Relaxed structures: ZnGa2O4

In ZnGa2O4, every Zn atom was replaced by Mg, Cu or Cd. Each began in the structure of ZnGa2O4, and the atoms and the lattice relaxed within its symmetry.

CuGa2O4 (Fd-3m), spin-polarized, relaxed in PBE (Quantum ESPRESSO):
{"group": "Fd-3m", "origin": 2, "cell": {"a": 8.443}, "sites": [["Cu", "8b", 0.125, 0.125, 0.625], ["Ga", "16c", 0, 0, 0], ["O", "32e", 0.0116, 0.0116, 0.2384]]}

CdGa2O4 (Fd-3m), held on the lattice of ZnGa2O4, relaxed in PBE (Quantum ESPRESSO):
{"group": "Fd-3m", "origin": 2, "cell": {"a": 8.453}, "sites": [["Cd", "8b", 0.125, 0.125, 0.625], ["Ga", "16c", 0, 0, 0], ["O", "32e", 0.0173, 0.0173, 0.2327]]}
